Relaxed structures: CdHg2S3

Biaxial strain was applied to CdHg2S3 in the (100) plane. Positive strain is tensile. Indices refer to the conventional cell of the ordered crystal (Cm). On the cubic axes of the simpler crystal in which Cd and Hg aren't told apart, (100) is of the type {111}. The atoms and the rest of the lattice relaxed, so that the only stress is the imposed one.

CdHg2S3 (Cm), -1% biaxial strain in the (100) plane, relaxed in PBEsol (VASP):
{"group": "Cm", "cell": {"a": 7.246, "b": 12.33, "c": 7.115, "beta": 109.16}, "sites": [["Cd", "4b", 0.4982, 0.1667, 0.9984], ["Hg", "2a", 0.497, 0, 0.4991], ["Hg", "2a", 0.4972, 0.5, 0.9981], ["Hg", "4b", 0.4968, 0.3329, 0.4999], ["S", "2a", 0.1263, 0.5, 0.8771], ["S", "2a", 0.1269, 0, 0.3765], ["S", "4b", 0.1267, 0.3335, 0.3736], ["S", "4b", 0.1295, 0.1677, 0.8777]]}

CdHg2S3 (Cm), -2% biaxial strain in the (100) plane, relaxed in PBEsol (VASP):
{"group": "Cm", "cell": {"a": 7.301, "b": 12.206, "c": 7.043, "beta": 108.82}, "sites": [["Cd", "4b", 0.4972, 0.1669, 0.9979], ["Hg", "2a", 0.4929, 0, 0.4975], ["Hg", "2a", 0.4943, 0.5, 0.9965], ["Hg", "4b", 0.4937, 0.3329, 0.4993], ["S", "2a", 0.1285, 0, 0.3769], ["S", "2a", 0.1288, 0.5, 0.8776], ["S", "4b", 0.129, 0.3335, 0.3747], ["S", "4b", 0.1329, 0.1676, 0.8788]]}

CdHg2S3 (Cm), -3% biaxial strain in the (100) plane, relaxed in PBEsol (VASP):
{"group": "Cm", "cell": {"a": 7.357, "b": 12.081, "c": 6.971, "beta": 108.47}, "sites": [["Cd", "4b", 0.4977, 0.1672, 0.9974], ["Hg", "2a", 0.4872, 0, 0.496], ["Hg", "2a", 0.4926, 0.5, 0.9946], ["Hg", "4b", 0.4888, 0.3329, 0.499], ["S", "2a", 0.129, 0, 0.3774], ["S", "2a", 0.1326, 0.5, 0.8778], ["S", "4b", 0.1302, 0.3335, 0.376], ["S", "4b", 0.1377, 0.1674, 0.8797]]}

CdHg2S3 (Cm), -3% biaxial strain in the (100) plane, other dimensions held, relaxed in PBEsol (VASP):
{"group": "Cm", "cell": {"a": 7.168, "b": 12.081, "c": 6.971, "beta": 108.97}, "sites": [["Cd", "4b", 0.4993, 0.1669, 0.9982], ["Hg", "2a", 0.4921, 0, 0.4972], ["Hg", "2a", 0.4957, 0.5, 0.9964], ["Hg", "4b", 0.4936, 0.3327, 0.5002], ["S", "2a", 0.1262, 0, 0.3764], ["S", "2a", 0.1285, 0.5, 0.8768], ["S", "4b", 0.1274, 0.3335, 0.3744], ["S", "4b", 0.1336, 0.1676, 0.8789]]}
